Crystal record: GaB7N6P2 (Cm)

GaB7N6P2 was modelled from AlB7N6P2 (Cm; itself made from BN by substitution) by replacing Al by Ga.

Method
PBE+D3(BJ): plane-wave DFT (VASP), gave the structure

Computing times, on virtual CPUs of a shared server
Method | k-points | One run
PBE+D3(BJ) (VASP) | 11×7×11 | 2.8 min on 8 CPUs
One run is the wall time to compute the 16-atom cell from scratch, at fixed geometry with those k-points, plus any analysis of its bands, orbitals and charges, which differs between methods.

A machine-learned potential finds that this structure, once disturbed, distorts and gains at least 67 meV per atom. The density of states is a broadened average over interpolated bands, and can be 20% or more from the value at the Fermi level itself. The formation energy's elemental references include orthorhombic P.

Structure
data_GaB7N6P2
_symmetry_space_group_name_H-M 'Cm'
_symmetry_Int_Tables_number 8
_cell_length_a 28.011
_cell_length_b 2.63
_cell_length_c 4.632
_cell_angle_alpha 90
_cell_angle_beta 93.43
_cell_angle_gamma 90
loop_
_atom_site_label
_atom_site_fract_x
_atom_site_fract_y
_atom_site_fract_z
B1 0.9905 0 0.0491
B2 0.1229 0 0.4601
B3 0.6233 0 0.9609
B4 0.7399 0 0.6382
B5 0.9123 0 0.2409
B6 0.2445 0 0.2041
B7 0.3806 0 0.8033
N1 0.9669 0 0.3279
N2 0.6234 0 0.2932
N3 0.5012 0 0.9278
N4 0.1235 0 0.794
N5 0.4004 0 0.078
N6 0.2331 0 0.4976
Ga1 0.5061 0 0.5266
P1 0.7721 0 0.0036
P2 0.8593 0 0.5283

Properties
Formation energy (eV/atom): PBE+D3(BJ) gives −0.427
Volume per atom (Å³): PBE+D3(BJ) gives 10.64
Density of states within 0.4 eV of E_F (states/eV per atom): PBE+D3(BJ) gives 0.09

It has no band gap in PBE+D3(BJ), and the states at the Fermi level are mainly N p and Ga p. The tight-binding model GFN1-xTB has no result, as it relaxes the crystal to another structure.